Relaxed structures: InAlN2

Biaxial strain was applied to InAlN2 in the (001) plane. Positive strain is tensile. Indices refer to the conventional cell of the ordered crystal (I-42d). The atoms and the rest of the lattice relaxed, so that the only stress is the imposed one.

InAlN2 (I-42d), relaxed in PBEsol+D3(BJ) (GPAW):
{"group": "I-42d", "cell": {"a": 4.673, "c": 9.16}, "sites": [["Al", "4a", 0, 0, 0], ["In", "4b", 0, 0, 0.5], ["N", "8d", 0.2039, 0.25, 0.125]]}

InAlN2 (I-42d), +1.2% biaxial strain in the (001) plane, relaxed in PBEsol (VASP):
{"group": "I-42d", "cell": {"a": 4.756, "c": 9.066}, "sites": [["Al", "4a", 0, 0, 0], ["In", "4b", 0, 0, 0.5], ["N", "8d", 0.2028, 0.25, 0.125]]}

InAlN2 (I-42d), +1.2% biaxial strain in the (001) plane, relaxed in PBEsol+D3(BJ) (GPAW):
{"group": "I-42d", "cell": {"a": 4.729, "c": 9.015}, "sites": [["Al", "4a", 0, 0, 0], ["In", "4b", 0, 0, 0.5], ["N", "8d", 0.2043, 0.25, 0.125]]}

InAlN2 (I-42d), +2.4% biaxial strain in the (001) plane, relaxed in PBEsol (VASP):
{"group": "I-42d", "cell": {"a": 4.812, "c": 8.919}, "sites": [["Al", "4a", 0, 0, 0], ["In", "4b", 0, 0, 0.5], ["N", "8d", 0.2031, 0.25, 0.125]]}

InAlN2 (I-42d), +2.4% biaxial strain in the (001) plane, relaxed in PBEsol+D3(BJ) (GPAW):
{"group": "I-42d", "cell": {"a": 4.785, "c": 8.863}, "sites": [["Al", "4a", 0, 0, 0], ["In", "4b", 0, 0, 0.5], ["N", "8d", 0.2047, 0.25, 0.125]]}

InAlN2 (I-42d), +3.6% biaxial strain in the (001) plane, relaxed in PBEsol (VASP):
{"group": "I-42d", "cell": {"a": 4.869, "c": 8.765}, "sites": [["Al", "4a", 0, 0, 0], ["In", "4b", 0, 0, 0.5], ["N", "8d", 0.2035, 0.25, 0.125]]}

InAlN2 (I-42d), +3.6% biaxial strain in the (001) plane, relaxed in PBEsol+D3(BJ) (GPAW):
{"group": "I-42d", "cell": {"a": 4.841, "c": 8.703}, "sites": [["Al", "4a", 0, 0, 0], ["In", "4b", 0, 0, 0.5], ["N", "8d", 0.2051, 0.25, 0.125]]}

InAlN2 (I-42d), +3.6% biaxial strain in the (001) plane, other dimensions held, relaxed in PBEsol (VASP):
{"group": "I-42d", "cell": {"a": 4.869, "c": 9.206}, "sites": [["Al", "4a", 0, 0, 0], ["In", "4b", 0, 0, 0.5], ["N", "8d", 0.2031, 0.25, 0.125]]}

InAlN2 (I-42d), +3.6% biaxial strain in the (001) plane, other dimensions held, relaxed in PBEsol+D3(BJ) (GPAW):
{"group": "I-42d", "cell": {"a": 4.841, "c": 9.16}, "sites": [["Al", "4a", 0, 0, 0], ["In", "4b", 0, 0, 0.5], ["N", "8d", 0.2047, 0.25, 0.125]]}
